Relaxed structures: LaYCu2O4

Films of LaYCu2O4 with (11-20) faces were cut to different thicknesses. Each has the bulk's composition, and bare surfaces. The in-plane lattice was held at the bulk's, and all atoms relaxed.

The (11-20) surface of LaYCu2O4 (P-3m1), 3.7 Å film, relaxed in HSE06:
16
Lattice="11.3855 0 0 0 6.3822 0 0 0 14.8371" pbc="T T F"
O 4.708 1.532 6.401
O 6.678 4.85 6.401
Cu 2.926 1.341 6.533
Cu 8.459 5.042 6.533
La 0 3.191 6.649
O 1.156 1.186 6.717
O 10.229 5.197 6.717
Y 5.693 3.191 7.328
Y 5.693 0 7.509
O 10.229 2.005 8.12
O 1.156 4.377 8.12
La 0 0 8.188
Cu 8.459 1.85 8.304
Cu 2.926 4.532 8.304
O 6.678 1.659 8.437
O 4.708 4.723 8.437

The (11-20) surface of LaYCu2O4 (P-3m1), 3.7 Å film, relaxed in PBEsol:
16
Lattice="11.224 0 0 0 6.364 0 0 0 14.8371" pbc="T T F"
O 4.656 1.525 6.366
O 6.568 4.839 6.366
Cu 2.903 1.343 6.6
La 0 3.182 6.605
Cu 8.321 5.021 6.6
O 1.147 1.186 6.757
O 10.077 5.178 6.757
Y 5.612 3.182 7.326
Y 5.612 0 7.512
O 10.077 1.996 8.08
O 1.147 4.368 8.08
La 0 0 8.232
Cu 8.321 1.839 8.237
Cu 2.903 4.525 8.237
O 6.568 1.657 8.471
O 4.656 4.707 8.471

The (11-20) surface of LaYCu2O4 (P-3m1), 3.7 Å film, relaxed in r2SCAN:
16
Lattice="11.313 0 0 0 6.4017 0 0 0 14.8371" pbc="T T F"
O 4.687 1.529 6.373
O 6.626 4.873 6.373
Cu 2.925 1.346 6.593
La 0 3.201 6.6
Cu 8.388 5.055 6.593
O 1.164 1.191 6.759
O 10.149 5.21 6.759
Y 5.656 3.201 7.318
Y 5.656 0 7.52
O 10.149 2.009 8.079
O 1.164 4.392 8.079
La 0 0 8.237
Cu 8.388 1.854 8.244
Cu 2.925 4.547 8.244
O 6.626 1.672 8.464
O 4.687 4.729 8.464

The (11-20) surface of LaYCu2O4 (P-3m1), 5.5 Å film, relaxed in HSE06:
24
Lattice="11.3855 0 0 0 6.3822 0 0 0 16.6742" pbc="T T F"
La 0 3.191 6.496
O 1.119 1.256 6.604
Cu 2.92 1.276 6.644
Cu 8.466 5.106 6.644
O 10.267 5.127 6.604
O 4.721 1.274 6.7
Y 5.693 3.191 6.731
O 6.665 5.108 6.7
La 0 0 8.337
Y 5.693 0 8.337
O 6.744 2.183 8.337
O 10.338 2.216 8.337
Cu 8.543 2.295 8.337
Cu 2.842 4.087 8.337
O 1.047 4.167 8.337
O 4.642 4.199 8.337
Y 5.693 3.191 9.943
Cu 2.92 1.276 10.03
O 4.721 1.274 9.975
O 6.665 5.108 9.975
Cu 8.466 5.106 10.03
O 1.119 1.256 10.07
O 10.267 5.127 10.07
La 0 3.191 10.179

The (11-20) surface of LaYCu2O4 (P-3m1), 5.5 Å film, relaxed in PBEsol:
24
Lattice="11.224 0 0 0 6.364 0 0 0 16.6742" pbc="T T F"
La 0 3.182 6.494
O 1.101 1.248 6.625
O 10.123 5.116 6.625
O 4.659 1.254 6.708
Y 5.612 3.182 6.73
O 6.565 5.11 6.708
Cu 2.878 1.356 6.779
Cu 8.346 5.008 6.779
La 0 0 8.337
Y 5.612 0 8.337
O 6.649 2.186 8.337
O 10.194 2.221 8.337
Cu 8.423 2.486 8.337
Cu 2.801 3.878 8.337
O 1.03 4.143 8.337
O 4.575 4.178 8.337
Cu 2.878 1.356 9.895
Y 5.612 3.182 9.944
Cu 8.346 5.008 9.895
O 1.101 1.248 10.049
O 4.659 1.254 9.966
O 6.565 5.11 9.966
O 10.123 5.116 10.049
La 0 3.182 10.181

The (11-20) surface of LaYCu2O4 (P-3m1), 5.5 Å film, relaxed in r2SCAN:
24
Lattice="11.313 0 0 0 6.4017 0 0 0 16.6742" pbc="T T F"
La 0 3.201 6.476
O 1.115 1.257 6.608
O 10.198 5.145 6.608
Cu 2.901 1.327 6.716
O 4.69 1.269 6.703
Y 5.656 3.201 6.718
O 6.623 5.133 6.703
Cu 8.412 5.075 6.716
La 0 0 8.337
Y 5.656 0 8.337
O 6.702 2.197 8.337
O 10.27 2.233 8.337
Cu 8.489 2.39 8.337
Cu 2.824 4.011 8.337
O 1.043 4.169 8.337
O 4.611 4.205 8.337
Cu 2.901 1.327 9.959
O 4.69 1.269 9.971
Y 5.656 3.201 9.956
O 6.623 5.133 9.971
Cu 8.412 5.075 9.959
O 1.115 1.257 10.066
O 10.198 5.145 10.066
La 0 3.201 10.199

The (11-20) surface of LaYCu2O4 (P-3m1), 7.3 Å film, relaxed in HSE06:
32
Lattice="11.3855 0 0 0 6.3822 0 0 0 18.5114" pbc="T T F"
La 0 3.191 6.495
O 1.138 1.232 6.571
Cu 2.932 1.253 6.602
Cu 8.454 5.129 6.602
O 10.247 5.151 6.571
O 4.729 1.284 6.658
O 6.657 5.098 6.658
Y 5.693 3.191 6.948
Y 5.693 0 8.144
La 0 0 8.185
O 10.327 2.174 8.241
O 1.058 4.208 8.241
Cu 8.527 2.165 8.371
Cu 2.859 4.218 8.371
O 6.72 2.108 8.469
O 4.665 4.274 8.469
O 4.665 1.083 10.042
O 6.72 5.299 10.042
Cu 2.859 1.026 10.14
Cu 8.527 5.356 10.14
O 1.058 1.017 10.271
La 0 3.191 10.327
O 10.327 5.365 10.271
Y 5.693 3.191 10.368
Y 5.693 0 11.563
O 6.657 1.907 11.854
Cu 8.454 1.938 11.91
O 10.247 1.959 11.94
O 1.138 4.423 11.94
Cu 2.932 4.444 11.91
O 4.729 4.476 11.854
La 0 0 12.016

The (11-20) surface of LaYCu2O4 (P-3m1), 7.3 Å film, relaxed in PBEsol:
32
Lattice="11.224 0 0 0 6.364 0 0 0 18.5114" pbc="T T F"
La 0 3.182 6.483
O 1.118 1.23 6.594
O 10.106 5.134 6.594
Cu 2.891 1.279 6.704
O 4.671 1.27 6.65
O 6.553 5.094 6.65
Cu 8.333 5.085 6.704
Y 5.612 3.182 6.952
La 0 0 8.216
Y 5.612 0 8.152
O 10.188 2.175 8.245
O 1.036 4.189 8.245
Cu 8.408 2.188 8.403
Cu 2.816 4.176 8.403
O 6.619 2.102 8.485
O 4.605 4.262 8.485
O 4.605 1.08 10.026
O 6.619 5.284 10.026
Cu 2.816 0.994 10.109
Cu 8.408 5.37 10.109
O 1.036 1.007 10.266
La 0 3.182 10.295
O 10.188 5.357 10.266
Y 5.612 3.182 10.359
Y 5.612 0 11.56
Cu 8.333 1.903 11.808
Cu 2.891 4.461 11.808
O 6.553 1.912 11.861
O 10.106 1.952 11.917
O 1.118 4.412 11.917
O 4.671 4.452 11.861
La 0 0 12.029

The (11-20) surface of LaYCu2O4 (P-3m1), 7.3 Å film, relaxed in r2SCAN:
32
Lattice="11.313 0 0 0 6.4017 0 0 0 18.5114" pbc="T T F"
La 0 3.201 6.461
O 1.133 1.236 6.574
O 10.18 5.166 6.574
Cu 2.913 1.278 6.661
O 4.7 1.28 6.65
O 6.613 5.121 6.65
Cu 8.4 5.124 6.661
Y 5.656 3.201 6.932
La 0 0 8.204
Y 5.656 0 8.151
O 10.26 2.189 8.235
O 1.053 4.213 8.235
Cu 8.472 2.191 8.379
Cu 2.841 4.21 8.379
O 6.676 2.12 8.475
O 4.637 4.282 8.475
O 4.637 1.081 10.036
O 6.676 5.321 10.036
Cu 2.841 1.01 10.133
Cu 8.472 5.392 10.133
O 1.053 1.012 10.276
La 0 3.201 10.308
O 10.26 5.389 10.276
Y 5.656 3.201 10.36
Y 5.656 0 11.579
O 6.613 1.92 11.861
Cu 8.4 1.923 11.851
O 10.18 1.965 11.937
O 1.133 4.437 11.937
Cu 2.913 4.479 11.851
O 4.7 4.481 11.861
La 0 0 12.05

The (11-20) surface of LaYCu2O4 (P-3m1), 9.2 Å film, relaxed in HSE06:
40
Lattice="11.3855 0 0 0 6.3822 0 0 0 20.3485" pbc="T T F"
La 0 3.191 6.418
O 1.133 1.246 6.527
O 10.252 5.136 6.527
Cu 2.927 1.259 6.632
Cu 8.459 5.123 6.632
O 4.717 1.271 6.767
O 6.669 5.111 6.767
Y 5.693 3.191 6.875
La 0 0 8.184
O 10.328 2.189 8.197
O 1.058 4.193 8.197
Y 5.693 0 8.325
Cu 8.532 2.206 8.321
Cu 2.854 4.176 8.321
O 6.729 2.145 8.437
O 4.656 4.237 8.437
O 1.061 1.061 10.174
Cu 2.884 1.083 10.174
O 4.712 1.084 10.174
La 0 3.191 10.174
Y 5.693 3.191 10.174
O 6.673 5.298 10.174
Cu 8.502 5.299 10.174
O 10.325 5.321 10.174
O 6.729 2.145 11.912
O 4.656 4.237 11.912
Y 5.693 0 12.023
Cu 8.532 2.206 12.027
Cu 2.854 4.176 12.027
La 0 0 12.165
O 10.328 2.189 12.152
O 1.058 4.193 12.152
Y 5.693 3.191 13.473
O 4.717 1.271 13.581
O 6.669 5.111 13.581
Cu 2.927 1.259 13.716
Cu 8.459 5.123 13.716
O 1.133 1.246 13.821
O 10.252 5.136 13.821
La 0 3.191 13.931

The (11-20) surface of LaYCu2O4 (P-3m1), 9.2 Å film, relaxed in PBEsol:
40
Lattice="11.224 0 0 0 6.364 0 0 0 20.3485" pbc="T T F"
La 0 3.182 6.413
O 1.111 1.24 6.549
O 10.113 5.124 6.549
Cu 2.88 1.309 6.733
Cu 8.344 5.055 6.733
O 4.656 1.252 6.775
O 6.568 5.112 6.775
Y 5.612 3.182 6.876
La 0 0 8.205
O 10.189 2.189 8.202
O 1.035 4.175 8.202
Y 5.612 0 8.336
Cu 8.413 2.277 8.329
Cu 2.811 4.087 8.329
O 6.631 2.137 8.444
O 4.593 4.227 8.444
O 1.04 1.054 10.174
Cu 2.841 1.123 10.174
O 4.65 1.084 10.174
La 0 3.182 10.174
Y 5.612 3.182 10.174
Cu 8.383 5.241 10.174
O 6.574 5.28 10.174
O 10.184 5.31 10.174
O 6.631 2.137 11.905
O 4.593 4.227 11.905
Y 5.612 0 12.013
Cu 8.413 2.277 12.019
Cu 2.811 4.087 12.019
La 0 0 12.144
O 10.189 2.189 12.147
O 1.035 4.175 12.147
Y 5.612 3.182 13.472
Cu 2.88 1.309 13.616
O 4.656 1.252 13.574
O 6.568 5.112 13.574
Cu 8.344 5.055 13.616
O 1.111 1.24 13.799
O 10.113 5.124 13.799
La 0 3.182 13.936

The (11-20) surface of LaYCu2O4 (P-3m1), 9.2 Å film, relaxed in r2SCAN:
40
Lattice="11.313 0 0 0 6.4017 0 0 0 20.3485" pbc="T T F"
La 0 3.201 6.384
O 1.128 1.248 6.52
O 10.185 5.154 6.52
Cu 2.905 1.295 6.681
Cu 8.408 5.107 6.681
O 4.686 1.267 6.766
O 6.627 5.135 6.766
Y 5.656 3.201 6.858
La 0 0 8.186
O 10.261 2.202 8.186
O 1.052 4.2 8.186
Y 5.656 0 8.328
Cu 8.478 2.248 8.315
Cu 2.835 4.154 8.315
O 6.687 2.152 8.435
O 4.626 4.25 8.435
O 1.056 1.061 10.174
Cu 2.865 1.102 10.174
O 4.681 1.089 10.174
La 0 3.201 10.174
Y 5.656 3.201 10.174
O 6.631 5.313 10.174
Cu 8.448 5.3 10.174
O 10.257 5.341 10.174
O 6.687 2.152 11.913
O 4.626 4.25 11.913
Y 5.656 0 12.021
Cu 8.478 2.248 12.033
Cu 2.835 4.154 12.033
La 0 0 12.163
O 10.261 2.202 12.162
O 1.052 4.2 12.162
Y 5.656 3.201 13.491
O 4.686 1.267 13.582
O 6.627 5.135 13.582
Cu 2.905 1.295 13.667
Cu 8.408 5.107 13.667
O 1.128 1.248 13.828
O 10.185 5.154 13.828
La 0 3.201 13.965
